Crystal record: FePt2Au (P4/mmm)

This crystal was built from FePt2Ni (P4/mmm) by replacing Ni by Au.

Method
Structure relaxed by PBEsol in the program VASP. Also run on that structure: rSCAN (GPAW). Relaxed separately: the machine-learned potential MACE-MPA-0.

Computing times, on virtual CPUs of a shared server
Method | k-points | One run
PBEsol (VASP) | 10×10×10 | not given
rSCAN (GPAW) | 10×10×10 | 4.7 min on 8 CPUs
MACE-MPA-0 | n/a | under 1 s on 1 CPU
One run is the wall time to compute the 4-atom cell from scratch, at fixed geometry with those k-points, plus any analysis of its bands, orbitals and charges, which differs between methods.

The density of states is a broadened average over interpolated bands, and can be 20% or more from the value at the Fermi level itself. The Fermi velocity is from interpolated bands, which at times puts it 10 to 20% too low. Bulk FePt2Au was computed with parallel spins. At its relaxed geometry under PBEsol, the lower of two antiparallel starts ends about 75 meV per magnetic atom lower, so the moment, gap and stability given are not the ground state's.

Properties
Property | PBEsol | MACE-MPA-0 | rSCAN
Formation energy (eV/atom) | −0.032 | −0.050 | n/a
Spin moment per atom (μB) | 0.99 | n/a | 1.07
Volume per atom (Å³) | 14.85 | 15.46 | n/a
Bulk modulus (GPa) | 229 | 202 | n/a
Density of states at E_F (states/eV per atom) | 0.97 | n/a | 0.63
Shear modulus (GPa) | 77 | 70 | n/a
Debye temperature from elasticity (K) | 282 | 270 | n/a
Highest phonon at Γ (cm⁻¹) | 187 | 170 | n/a
Mean Fermi velocity (10⁵ m/s) | 3.0 | n/a | 4.0

It has no band gap in PBEsol, and the states at the Fermi level are mainly Fe d and Pt d. Local-orbital PBE in the program CP2K has no result, as it didn't converge within the allowed steps.

Stability
At 0 K, PBEsol finds no imaginary vibration at the zone centre.

Structure
{"space_group": "P4/mmm (No. 123)", "abc_angstrom": [3.942, 3.942, 3.822], "angles": [90, 90, 90], "sites": [["Fe", "1a", 0, 0, 0], ["Au", "1c", 0.5, 0.5, 0], ["Pt", "2e", 0, 0.5, 0.5]]}